Relaxed structures: CrTaNbC3

In CrTaNbC3, the spins of the Cr atoms were started parallel, alternating in sign from one plane of Cr to the next, or absent. Indices refer to the conventional cell of the ordered crystal (Amm2). The atoms, the lattice and the sizes of the moments relaxed in each state.

CrTaNbC3 (Amm2), spins alternating (100) planes, relaxed in PBEsol (VASP):
{"group": "Amm2", "cell": {"a": 4.378, "b": 4.365, "c": 12.986}, "sites": [["C", "2a", 0, 0, 0.1633], ["C", "2a", 0, 0, 0.5013], ["C", "2a", 0, 0, 0.8371], ["C", "2b", 0.5, 0, 0.3335], ["C", "2b", 0.5, 0, 0.6695], ["C", "2b", 0.5, 0, 0.9956], ["Cr", "2a", 0, 0, 0.9956], ["Cr", "2b", 0.5, 0, 0.8359], ["Nb", "2a", 0, 0, 0.3362], ["Nb", "2b", 0.5, 0, 0.1672], ["Ta", "2a", 0, 0, 0.6675], ["Ta", "2b", 0.5, 0, 0.4973]]}

CrTaNbC3 (Amm2), no spin, relaxed in PBEsol (VASP):
{"group": "Amm2", "cell": {"a": 4.348, "b": 4.354, "c": 12.971}, "sites": [["C", "2a", 0, 0, 0.1625], ["C", "2a", 0, 0, 0.4983], ["C", "2a", 0, 0, 0.8369], ["C", "2b", 0.5, 0, 0.0047], ["C", "2b", 0.5, 0, 0.3304], ["C", "2b", 0.5, 0, 0.6669], ["Cr", "2a", 0, 0, 0.0087], ["Cr", "2b", 0.5, 0, 0.1597], ["Nb", "2a", 0, 0, 0.6635], ["Nb", "2b", 0.5, 0, 0.8345], ["Ta", "2a", 0, 0, 0.3308], ["Ta", "2b", 0.5, 0, 0.503]]}
